Relaxed structures: ZrAgZn2

In ZrAgZn2, one Zn atom in 16 was replaced by Mg or Al. All runs used one cell of 32 atoms, in which the atoms and the lattice relaxed.

ZrAgZn2 (Fm-3m), relaxed in HISS:
{"group": "Fm-3m", "cell": {"a": 6.451}, "sites": [["Ag", "4b", 0, 0, 0.5], ["Zn", "8c", 0.25, 0.25, 0.25], ["Zr", "4a", 0, 0, 0]]}

ZrAgZn2 (Fm-3m), relaxed in HSE06:
{"group": "Fm-3m", "cell": {"a": 6.466}, "sites": [["Ag", "4b", 0, 0, 0.5], ["Zn", "8c", 0.25, 0.25, 0.25], ["Zr", "4a", 0, 0, 0]]}

Mg substituting for Zn in ZrAgZn2 (Fm-3m), 1 in 16, relaxed in r2SCAN:
{"group": "F-43m", "cell": {"a": 12.9}, "sites": [["Ag", "16e", 0.1228, 0.1228, 0.3772], ["Ag", "16e", 0.1258, 0.1258, 0.8742], ["Mg", "4a", 0, 0, 0], ["Zn", "4b", 0, 0, 0.5], ["Zn", "4c", 0.25, 0.25, 0.25], ["Zn", "4d", 0.25, 0.25, 0.75], ["Zn", "24f", 0, 0, 0.2444], ["Zn", "24g", 0.0033, 0.25, 0.75], ["Zr", "16e", 0.123, 0.123, 0.623], ["Zr", "16e", 0.1316, 0.1316, 0.1316]]}

Mg substituting for Zn in ZrAgZn2 (Fm-3m), 1 in 16, relaxed in PBEsol:
{"group": "F-43m", "cell": {"a": 12.797}, "sites": [["Ag", "16e", 0.123, 0.123, 0.377], ["Ag", "16e", 0.126, 0.126, 0.874], ["Mg", "4a", 0, 0, 0], ["Zn", "4b", 0, 0, 0.5], ["Zn", "4c", 0.25, 0.25, 0.25], ["Zn", "4d", 0.25, 0.25, 0.75], ["Zn", "24f", 0, 0, 0.2447], ["Zn", "24g", 0.0031, 0.25, 0.75], ["Zr", "16e", 0.1232, 0.1232, 0.6232], ["Zr", "16e", 0.1313, 0.1313, 0.1313]]}

Mg substituting for Zn in ZrAgZn2 (Fm-3m), 1 in 16, relaxed in r2SCAN+SOC:
{"group": "F-43m", "cell": {"a": 12.898}, "sites": [["Ag", "16e", 0.1228, 0.1228, 0.3772], ["Ag", "16e", 0.1258, 0.1258, 0.8742], ["Mg", "4a", 0, 0, 0], ["Zn", "4b", 0, 0, 0.5], ["Zn", "4c", 0.25, 0.25, 0.25], ["Zn", "4d", 0.25, 0.25, 0.75], ["Zn", "24f", 0, 0, 0.2444], ["Zn", "24g", 0.0032, 0.25, 0.75], ["Zr", "16e", 0.1231, 0.1231, 0.6231], ["Zr", "16e", 0.1316, 0.1316, 0.1316]]}

Mg substituting for Zn in ZrAgZn2 (Fm-3m), 1 in 16, relaxed in HISS:
{"group": "F-43m", "cell": {"a": 12.947}, "sites": [["Ag", "16e", 0.1231, 0.1231, 0.3769], ["Ag", "16e", 0.1258, 0.1258, 0.8742], ["Mg", "4a", 0, 0, 0], ["Zn", "4b", 0, 0, 0.5], ["Zn", "4c", 0.25, 0.25, 0.25], ["Zn", "4d", 0.25, 0.25, 0.75], ["Zn", "24f", 0, 0, 0.2447], ["Zn", "24g", 0.0032, 0.25, 0.75], ["Zr", "16e", 0.1228, 0.1228, 0.6228], ["Zr", "16e", 0.1317, 0.1317, 0.1317]]}

Mg substituting for Zn in ZrAgZn2 (Fm-3m), 1 in 16, relaxed in HSE06:
{"group": "F-43m", "cell": {"a": 12.974}, "sites": [["Ag", "16e", 0.1231, 0.1231, 0.3769], ["Ag", "16e", 0.1257, 0.1257, 0.8743], ["Mg", "4a", 0, 0, 0], ["Zn", "4b", 0, 0, 0.5], ["Zn", "4c", 0.25, 0.25, 0.25], ["Zn", "4d", 0.25, 0.25, 0.75], ["Zn", "24f", 0, 0, 0.2445], ["Zn", "24g", 0.0033, 0.25, 0.75], ["Zr", "16e", 0.1227, 0.1227, 0.6227], ["Zr", "16e", 0.1317, 0.1317, 0.1317]]}

Al substituting for Zn in ZrAgZn2 (Fm-3m), 1 in 16, relaxed in r2SCAN:
{"group": "F-43m", "cell": {"a": 12.875}, "sites": [["Ag", "16e", 0.1241, 0.1241, 0.3759], ["Ag", "16e", 0.1243, 0.1243, 0.8757], ["Al", "4a", 0, 0, 0], ["Zn", "4b", 0, 0, 0.5], ["Zn", "4c", 0.25, 0.25, 0.25], ["Zn", "4d", 0.25, 0.25, 0.75], ["Zn", "24f", 0, 0, 0.2488], ["Zn", "24g", 0.0016, 0.25, 0.75], ["Zr", "16e", 0.1245, 0.1245, 0.6245], ["Zr", "16e", 0.1281, 0.1281, 0.1281]]}

Al substituting for Zn in ZrAgZn2 (Fm-3m), 1 in 16, relaxed in PBEsol:
{"group": "F-43m", "cell": {"a": 12.774}, "sites": [["Ag", "16e", 0.1242, 0.1242, 0.3758], ["Ag", "16e", 0.1245, 0.1245, 0.8755], ["Al", "4a", 0, 0, 0], ["Zn", "4b", 0, 0, 0.5], ["Zn", "4c", 0.25, 0.25, 0.25], ["Zn", "4d", 0.25, 0.25, 0.75], ["Zn", "24f", 0, 0, 0.2489], ["Zn", "24g", 0.0015, 0.25, 0.75], ["Zr", "16e", 0.1245, 0.1245, 0.6245], ["Zr", "16e", 0.128, 0.128, 0.128]]}

Al substituting for Zn in ZrAgZn2 (Fm-3m), 1 in 16, relaxed in r2SCAN+SOC:
{"group": "F-43m", "cell": {"a": 12.873}, "sites": [["Ag", "16e", 0.1241, 0.1241, 0.3759], ["Ag", "16e", 0.1243, 0.1243, 0.8757], ["Al", "4a", 0, 0, 0], ["Zn", "4b", 0, 0, 0.5], ["Zn", "4c", 0.25, 0.25, 0.25], ["Zn", "4d", 0.25, 0.25, 0.75], ["Zn", "24f", 0, 0, 0.2488], ["Zn", "24g", 0.0016, 0.25, 0.75], ["Zr", "16e", 0.1245, 0.1245, 0.6245], ["Zr", "16e", 0.1281, 0.1281, 0.1281]]}

Al substituting for Zn in ZrAgZn2 (Fm-3m), 1 in 16, relaxed in HISS:
{"group": "F-43m", "cell": {"a": 12.921}, "sites": [["Ag", "16e", 0.1244, 0.1244, 0.3756], ["Ag", "16e", 0.1245, 0.1245, 0.8755], ["Al", "4a", 0, 0, 0], ["Zn", "4b", 0, 0, 0.5], ["Zn", "4c", 0.25, 0.25, 0.25], ["Zn", "4d", 0.25, 0.25, 0.75], ["Zn", "24f", 0, 0, 0.2491], ["Zn", "24g", 0.0015, 0.25, 0.75], ["Zr", "16e", 0.1243, 0.1243, 0.6243], ["Zr", "16e", 0.1278, 0.1278, 0.1278]]}

Al substituting for Zn in ZrAgZn2 (Fm-3m), 1 in 16, relaxed in HSE06:
{"group": "F-43m", "cell": {"a": 12.948}, "sites": [["Ag", "16e", 0.1244, 0.1244, 0.3756], ["Ag", "16e", 0.1244, 0.1244, 0.8756], ["Al", "4a", 0, 0, 0], ["Zn", "4b", 0, 0, 0.5], ["Zn", "4c", 0.25, 0.25, 0.25], ["Zn", "4d", 0.25, 0.25, 0.75], ["Zn", "24f", 0, 0, 0.2491], ["Zn", "24g", 0.0015, 0.25, 0.75], ["Zr", "16e", 0.1243, 0.1243, 0.6243], ["Zr", "16e", 0.1278, 0.1278, 0.1278]]}
